Relaxed structures: NaLaRu2O6

In NaLaRu2O6, every Na atom was replaced by Li or K. Each began in the structure of NaLaRu2O6, and the atoms and the lattice relaxed within its symmetry.

LiLaRu2O6 (P4/mmm), unstable to distortion according to a learned potential, relaxed in PBEsol (VASP):
{"group": "P4/mmm", "cell": {"a": 3.915, "c": 7.604}, "sites": [["La", "1b", 0, 0, 0.5], ["Li", "1a", 0, 0, 0], ["O", "1c", 0.5, 0.5, 0], ["O", "1d", 0.5, 0.5, 0.5], ["O", "4i", 0, 0.5, 0.2744], ["Ru", "2h", 0.5, 0.5, 0.2416]]}

KLaRu2O6 (P4/mmm), spin-polarized, unstable to distortion according to a learned potential, relaxed in PBEsol (VASP):
{"group": "P4/mmm", "cell": {"a": 3.949, "c": 7.64}, "sites": [["K", "1a", 0, 0, 0], ["La", "1b", 0, 0, 0.5], ["O", "1c", 0.5, 0.5, 0], ["O", "1d", 0.5, 0.5, 0.5], ["O", "4i", 0, 0.5, 0.279], ["Ru", "2h", 0.5, 0.5, 0.2436]]}
